Relaxed structures: PbF2

Films of PbF2 with (001) faces were cut to different thicknesses. Each has the bulk's composition, and bare surfaces. The in-plane lattice was held at the bulk's, and all atoms relaxed.

PbF2 (P41212), relaxed in r2SCAN (VASP):
{"group": "P4_12_12", "cell": {"a": 5.109, "c": 8.109}, "sites": [["F", "8b", 0.1322, 0.2409, 0.1955], ["Pb", "4a", 0.0425, 0.0425, 0.5]]}

PbF2 (P41212), relaxed in PBEsol (Quantum ESPRESSO):
{"group": "P4_12_12", "cell": {"a": 5.159, "c": 8.027}, "sites": [["F", "8b", 0.1377, 0.2359, 0.2006], ["Pb", "4a", 0.0374, 0.0374, 0.5]]}

The (001) surface of PbF2 (P41212), 6.0 Å film, relaxed in r2SCAN (VASP):
9
Lattice="5.1095 0 0 0 5.1095 0 0 0 17.808" pbc="T T F"
F 0.532 1.583 6.893
Pb 2.811 2.268 6.955
F 3.585 4.425 7.307
F 1.533 3.27 8.734
Pb 0.115 0.115 8.904
F 3.27 1.533 9.074
F 4.425 3.585 10.501
F 1.583 0.532 10.915
Pb 2.268 2.811 10.853

The (001) surface of PbF2 (P41212), 6.0 Å film, relaxed in PBEsol (Quantum ESPRESSO):
9
Lattice="5.1598 0 0 0 5.1598 0 0 0 17.808" pbc="T T F"
F 0.661 1.499 6.977
Pb 2.83 2.282 6.988
F 3.62 4.449 7.246
F 1.586 3.348 8.715
Pb 0.047 0.047 8.904
F 3.348 1.586 9.093
F 4.449 3.62 10.562
F 1.499 0.661 10.831
Pb 2.282 2.83 10.82

The (001) surface of PbF2 (P41212), 8.0 Å film, relaxed in r2SCAN (VASP):
12
Lattice="5.1095 0 0 0 5.1095 0 0 0 19.817" pbc="T T F"
F 0.951 0.871 6.661
Pb 2.741 2.377 6.895
F 3.568 4.527 7.56
F 1.084 3.08 8.233
Pb 0.226 0.165 8.735
F 3.46 1.754 8.925
F 4.204 4.309 10.892
Pb 2.329 2.72 11.082
F 1.471 0.526 11.584
F 4.096 1.972 12.257
Pb 4.923 4.931 12.922
F 1.604 3.425 13.156

The (001) surface of PbF2 (P41212), 8.0 Å film, relaxed in PBEsol (Quantum ESPRESSO):
12
Lattice="5.1598 0 0 0 5.1598 0 0 0 19.817" pbc="T T F"
F 0.938 0.961 6.715
Pb 2.75 2.399 6.951
F 3.659 4.524 7.503
F 1.179 3.156 8.347
Pb 0.195 0.147 8.737
F 3.488 1.711 8.943
F 4.251 4.291 10.874
Pb 2.384 2.727 11.08
F 1.401 0.576 11.47
F 4.081 1.944 12.314
Pb 4.99 4.979 12.866
F 1.642 3.541 13.102

The (001) surface of PbF2 (P41212), 10.0 Å film, relaxed in r2SCAN (VASP):
15
Lattice="5.1095 0 0 0 5.1095 0 0 0 21.826" pbc="T T F"
F 0.751 0.942 6.634
Pb 2.675 2.126 7.018
F 3.304 4.445 7.619
F 1.099 2.84 8.496
Pb 0.112 5.103 8.793
F 3.389 1.604 9.159
F 4.413 3.832 10.744
Pb 2.28 2.83 10.913
F 1.278 0.697 11.082
F 3.505 1.72 12.667
Pb 0.007 4.998 13.033
F 2.269 4.01 13.33
F 0.665 1.806 14.207
Pb 2.983 2.435 14.808
F 4.168 4.359 15.192

The (001) surface of PbF2 (P41212), 10.0 Å film, relaxed in PBEsol (Quantum ESPRESSO):
15
Lattice="5.1598 0 0 0 5.1598 0 0 0 21.826" pbc="T T F"
F 0.799 1.063 6.742
Pb 2.741 2.215 7.051
F 3.501 4.453 7.532
F 1.233 3.046 8.529
Pb 0.109 0.024 8.816
F 3.393 1.584 9.155
F 4.429 3.875 10.715
Pb 2.316 2.844 10.913
F 1.285 0.73 11.111
F 3.576 1.767 12.671
Pb 5.136 5.05 13.01
F 2.114 3.927 13.297
F 0.707 1.659 14.294
Pb 2.945 2.419 14.775
F 4.097 4.36 15.084

The (001) surface of PbF2 (P41212), 12.1 Å film, relaxed in r2SCAN (VASP):
18
Lattice="5.1095 0 0 0 5.1095 0 0 0 23.835" pbc="T T F"
F 0.944 0.934 6.586
Pb 2.775 2.323 6.881
F 3.581 4.547 7.479
F 1.136 3.076 8.242
Pb 0.234 0.147 8.696
F 3.431 1.716 8.968
F 4.217 4.197 10.634
Pb 2.338 2.75 10.968
F 1.467 0.527 11.498
F 4.022 2.028 12.337
Pb 4.893 4.915 12.867
F 1.662 3.467 13.201
F 0.877 0.838 14.867
Pb 2.789 2.408 15.139
F 3.69 4.588 15.593
F 1.026 3.118 16.356
Pb 0.22 0.232 16.954
F 3.499 1.621 17.249

The (001) surface of PbF2 (P41212), 12.1 Å film, relaxed in PBEsol (Quantum ESPRESSO):
18
Lattice="5.1598 0 0 0 5.1598 0 0 0 23.835" pbc="T T F"
F 0.917 1.043 6.685
Pb 2.797 2.322 6.984
F 3.666 4.518 7.459
F 1.249 3.143 8.4
Pb 0.201 0.11 8.738
F 3.447 1.637 9.044
F 4.291 4.137 10.654
Pb 2.374 2.763 10.989
F 1.379 0.597 11.388
F 3.958 1.983 12.447
Pb 4.954 4.977 12.846
F 1.711 3.602 13.181
F 0.867 0.943 14.791
Pb 2.781 2.47 15.097
F 3.829 4.597 15.435
F 1.086 3.221 16.376
Pb 0.217 0.258 16.851
F 3.497 1.537 17.15
